Relaxed structures: Pd2Ni

In Pd2Ni, the spins of the Ni atoms were started parallel, alternating in sign from one plane of Ni to the next, or absent. The atoms, the lattice and the sizes of the moments relaxed in each state.

Pd2Ni (Pnma), spins ferromagnetic, relaxed in PBEsol (VASP):
{"group": "Pnma", "cell": {"a": 5.303, "b": 3.798, "c": 7.924}, "sites": [["Ni", "4c", 0.1315, 0.25, 0.915], ["Pd", "4c", 0.1057, 0.25, 0.2411], ["Pd", "4c", 0.1387, 0.25, 0.5791]]}

Pd2Ni (Pnma), spins alternating (010) planes, relaxed in r2SCAN (VASP):
{"group": "Pnma", "cell": {"a": 5.369, "b": 3.916, "c": 7.911}, "sites": [["Ni", "4c", 0.1435, 0.25, 0.4107], ["Pd", "4c", 0.0872, 0.25, 0.7345], ["Pd", "4c", 0.1456, 0.25, 0.0781]]}

Pd2Ni (Pnma), spins alternating (010) planes, relaxed in PBEsol (VASP):
{"group": "Pnma", "cell": {"a": 5.302, "b": 3.792, "c": 7.925}, "sites": [["Ni", "4c", 0.1338, 0.25, 0.0862], ["Pd", "4c", 0.1037, 0.25, 0.76], ["Pd", "4c", 0.1391, 0.25, 0.4212]]}

Pd2Ni (Pnma), no spin, relaxed in r2SCAN (VASP):
{"group": "Pnma", "cell": {"a": 5.349, "b": 3.822, "c": 7.956}, "sites": [["Ni", "4c", 0.139, 0.25, 0.9136], ["Pd", "4c", 0.0931, 0.25, 0.2383], ["Pd", "4c", 0.1449, 0.25, 0.5773]]}

Pd2Ni (Pnma), no spin, relaxed in PBEsol (VASP):
{"group": "Pnma", "cell": {"a": 5.302, "b": 3.781, "c": 7.919}, "sites": [["Ni", "4c", 0.1331, 0.25, 0.9153], ["Pd", "4c", 0.1036, 0.25, 0.2411], ["Pd", "4c", 0.1395, 0.25, 0.5792]]}
